Relaxed structures: KTaO3

A uniaxial stress strained KTaO3 along [001]. Positive strain is tensile. The atoms and the rest of the lattice relaxed, so that the only stress is the imposed one.

KTaO3 (Pm-3m), relaxed in vdW-DF-C09 (SIESTA):
{"group": "Pm-3m", "cell": {"a": 3.987}, "sites": [["K", "1a", 0, 0, 0], ["O", "3c", 0, 0.5, 0.5], ["Ta", "1b", 0.5, 0.5, 0.5]]}

KTaO3 (Pm-3m), -2.4% uniaxial strain along [001], relaxed in r2SCAN (our DFT code):
{"group": "P4/mmm", "cell": {"a": 4.005, "c": 3.894}, "sites": [["K", "1a", 0, 0, 0], ["O", "1c", 0.5, 0.5, 0], ["O", "2e", 0, 0.5, 0.5], ["Ta", "1d", 0.5, 0.5, 0.5]]}

KTaO3 (Pm-3m), -2.4% uniaxial strain along [001], relaxed in PBEsol (our DFT code):
{"group": "P4/mmm", "cell": {"a": 4.0, "c": 3.89}, "sites": [["K", "1a", 0, 0, 0], ["O", "1c", 0.5, 0.5, 0], ["O", "2e", 0, 0.5, 0.5], ["Ta", "1d", 0.5, 0.5, 0.5]]}

KTaO3 (Pm-3m), -2.4% uniaxial strain along [001], relaxed in LAK (VASP):
{"group": "P4/mmm", "cell": {"a": 4.029, "c": 3.916}, "sites": [["K", "1a", 0, 0, 0], ["O", "1c", 0.5, 0.5, 0], ["O", "2e", 0, 0.5, 0.5], ["Ta", "1d", 0.5, 0.5, 0.5]]}

KTaO3 (Pm-3m), -2.4% uniaxial strain along [001], relaxed in vdW-DF-C09 (SIESTA):
{"group": "P4/mmm", "cell": {"a": 4.001, "c": 3.891}, "sites": [["K", "1a", 0, 0, 0], ["O", "1c", 0.5, 0.5, 0], ["O", "2e", 0, 0.5, 0.5], ["Ta", "1d", 0.5, 0.5, 0.5]]}

KTaO3 (Pm-3m), -1.2% uniaxial strain along [001], relaxed in r2SCAN (our DFT code):
{"group": "P4/mmm", "cell": {"a": 3.998, "c": 3.942}, "sites": [["K", "1a", 0, 0, 0], ["O", "1c", 0.5, 0.5, 0], ["O", "2e", 0, 0.5, 0.5], ["Ta", "1d", 0.5, 0.5, 0.5]]}

KTaO3 (Pm-3m), -1.2% uniaxial strain along [001], relaxed in PBEsol (our DFT code):
{"group": "P4/mmm", "cell": {"a": 3.992, "c": 3.937}, "sites": [["K", "1a", 0, 0, 0], ["O", "1c", 0.5, 0.5, 0], ["O", "2e", 0, 0.5, 0.5], ["Ta", "1d", 0.5, 0.5, 0.5]]}

KTaO3 (Pm-3m), -1.2% uniaxial strain along [001], relaxed in LAK (VASP):
{"group": "P4/mmm", "cell": {"a": 4.02, "c": 3.964}, "sites": [["K", "1a", 0, 0, 0], ["O", "1c", 0.5, 0.5, 0], ["O", "2e", 0, 0.5, 0.5], ["Ta", "1d", 0.5, 0.5, 0.5]]}

KTaO3 (Pm-3m), -1.2% uniaxial strain along [001], relaxed in vdW-DF-C09 (SIESTA):
{"group": "P4/mmm", "cell": {"a": 3.993, "c": 3.939}, "sites": [["K", "1a", 0, 0, 0], ["O", "1c", 0.5, 0.5, 0], ["O", "2e", 0, 0.5, 0.5], ["Ta", "1d", 0.5, 0.5, 0.5]]}

KTaO3 (Pm-3m), +1.2% uniaxial strain along [001], relaxed in r2SCAN (our DFT code):
{"group": "P4/mmm", "cell": {"a": 3.983, "c": 4.038}, "sites": [["K", "1a", 0, 0, 0], ["O", "1c", 0.5, 0.5, 0], ["O", "2e", 0, 0.5, 0.5], ["Ta", "1d", 0.5, 0.5, 0.5]]}

KTaO3 (Pm-3m), +1.2% uniaxial strain along [001], relaxed in PBEsol (our DFT code):
{"group": "P4/mmm", "cell": {"a": 3.978, "c": 4.033}, "sites": [["K", "1a", 0, 0, 0], ["O", "1c", 0.5, 0.5, 0], ["O", "2e", 0, 0.5, 0.5], ["Ta", "1d", 0.5, 0.5, 0.5]]}

KTaO3 (Pm-3m), +1.2% uniaxial strain along [001], relaxed in LAK (VASP):
{"group": "P4/mmm", "cell": {"a": 4.005, "c": 4.061}, "sites": [["K", "1a", 0, 0, 0], ["O", "1c", 0.5, 0.5, 0], ["O", "2e", 0, 0.5, 0.5], ["Ta", "1d", 0.5, 0.5, 0.5]]}

KTaO3 (Pm-3m), +1.2% uniaxial strain along [001], relaxed in vdW-DF-C09 (SIESTA):
{"group": "P4/mmm", "cell": {"a": 3.98, "c": 4.035}, "sites": [["K", "1a", 0, 0, 0], ["O", "1c", 0.5, 0.5, 0], ["O", "2e", 0, 0.5, 0.5], ["Ta", "1d", 0.5, 0.5, 0.5]]}

KTaO3 (Pm-3m), +2.4% uniaxial strain along [001], relaxed in r2SCAN (our DFT code):
{"group": "P4/mmm", "cell": {"a": 3.976, "c": 4.086}, "sites": [["K", "1a", 0, 0, 0], ["O", "1c", 0.5, 0.5, 0], ["O", "2e", 0, 0.5, 0.5], ["Ta", "1d", 0.5, 0.5, 0.5]]}

KTaO3 (Pm-3m), +2.4% uniaxial strain along [001], relaxed in PBEsol (our DFT code):
{"group": "P4/mmm", "cell": {"a": 3.972, "c": 4.081}, "sites": [["K", "1a", 0, 0, 0], ["O", "1c", 0.5, 0.5, 0], ["O", "2e", 0, 0.5, 0.5], ["Ta", "1d", 0.5, 0.5, 0.5]]}

KTaO3 (Pm-3m), +2.4% uniaxial strain along [001], relaxed in LAK (VASP):
{"group": "P4/mmm", "cell": {"a": 3.997, "c": 4.109}, "sites": [["K", "1a", 0, 0, 0], ["O", "1c", 0.5, 0.5, 0], ["O", "2e", 0, 0.5, 0.5], ["Ta", "1d", 0.5, 0.5, 0.5]]}

KTaO3 (Pm-3m), +2.4% uniaxial strain along [001], relaxed in vdW-DF-C09 (SIESTA):
{"group": "P4/mmm", "cell": {"a": 3.974, "c": 4.082}, "sites": [["K", "1a", 0, 0, 0], ["O", "1c", 0.5, 0.5, 0], ["O", "2e", 0, 0.5, 0.5], ["Ta", "1d", 0.5, 0.5, 0.5]]}

KTaO3 (Pm-3m), +2.4% uniaxial strain along [001], other dimensions held, relaxed in r2SCAN (our DFT code):
{"group": "P4/mmm", "cell": {"a": 3.99, "c": 4.086}, "sites": [["K", "1a", 0, 0, 0], ["O", "1c", 0.5, 0.5, 0], ["O", "2e", 0, 0.5, 0.5], ["Ta", "1d", 0.5, 0.5, 0.5]]}

KTaO3 (Pm-3m), +2.4% uniaxial strain along [001], other dimensions held, relaxed in PBEsol (our DFT code):
{"group": "P4/mmm", "cell": {"a": 3.985, "c": 4.081}, "sites": [["K", "1a", 0, 0, 0], ["O", "1c", 0.5, 0.5, 0], ["O", "2e", 0, 0.5, 0.5], ["Ta", "1d", 0.5, 0.5, 0.5]]}

KTaO3 (Pm-3m), +2.4% uniaxial strain along [001], other dimensions held, relaxed in LAK (VASP):
{"group": "P4/mmm", "cell": {"a": 4.012, "c": 4.109}, "sites": [["K", "1a", 0, 0, 0], ["O", "1c", 0.5, 0.5, 0], ["O", "2e", 0, 0.5, 0.5], ["Ta", "1d", 0.5, 0.5, 0.5]]}

KTaO3 (Pm-3m), +2.4% uniaxial strain along [001], other dimensions held, relaxed in vdW-DF-C09 (SIESTA):
{"group": "P4/mmm", "cell": {"a": 3.987, "c": 4.082}, "sites": [["K", "1a", 0, 0, 0], ["O", "1c", 0.5, 0.5, 0], ["O", "2e", 0, 0.5, 0.5], ["Ta", "1d", 0.5, 0.5, 0.5]]}
